NbSi3CGe3 (Amm2)

NbSi3CGe3 was built from SnSi3CGe3 (Amm2; itself made from SiGe by substitution) by replacing Sn by Nb.

How was it computed?
Structure relaxed by PBEsol in our DFT code. Relaxed separately: the hybrid HSE06 (our DFT code), the machine-learned potential PET-OMAD-S and mBEEF (VASP).

Computing times, on virtual CPUs of a shared AMD EPYC server
Method | k-points | One run
PBEsol (our DFT code) | 10×6×6 | 45 s on 1 CPU
mBEEF (VASP) | 10×6×6 | not given
HSE06 (our DFT code) | 8×5×5 | 2.4 min on 2 CPUs
PET-OMAD-S | n/a | under 1 s on 1 CPU
One run is the wall time to compute the 8-atom cell from scratch, at fixed geometry with those k-points, plus any analysis of its bands, orbitals and charges, which differs between methods.

The cell's proportions changed by 39% as it relaxed. A machine-learned potential finds that this structure, once disturbed, distorts and gains at least 121 meV per atom. The formation energy's elemental references include diamond-cubic C. HSE06 tends to make a metal's bands too wide and its moments too large, so a GGA is often nearer to measurement. mBEEF is a meta-GGA that was fitted to molecules, solids and adsorption together. The density of states is a broadened average over interpolated bands, and can be 20% or more from the value at the Fermi level itself.

Where are the atoms?
The crystal is orthorhombic, Amm2 (No. 38), with a = 2.930 Å, b = 7.701 Å, c = 10.934 Å. Its sites are C 2b (1/2, 0, 0.0843); Si 2a (0, 0, 0.9793), 4e (1/2, 0.218, 0.1607); Ge 4d (0, 0.185, 0.3724), 2b (1/2, 0, 0.7904); Nb 2a (0, 0, 0.5798).

What does the calculation predict?
Method | Formation energy (eV/atom) | Volume per atom (Å³) | Density of states at E_F (states/eV per atom) | Highest phonon at Γ (cm⁻¹)
PBEsol | 0.198 | 15.42 | 0.38 | 774
HSE06 | 0.322 | 15.52 | 0.31 | 807
PET-OMAD-S | 0.214 | 15.41 | n/a | 768
mBEEF | 0.328 | 15.27 | 0.35 | n/a

It has no band gap in PBEsol, and the states at the Fermi level are mainly Ge p and Nb d. It has none in HSE06 either. r2SCAN in our DFT code has no result, as it relaxes the parent to another structure. The tight-binding model GFN1-xTB has no result, as it relaxes the parent to another structure.

What is known of its stability?
At 0 K, PBEsol finds it unstable, with imaginary vibration at the zone centre (down to 61i cm⁻¹). In PBEsol it is unstable against its elements.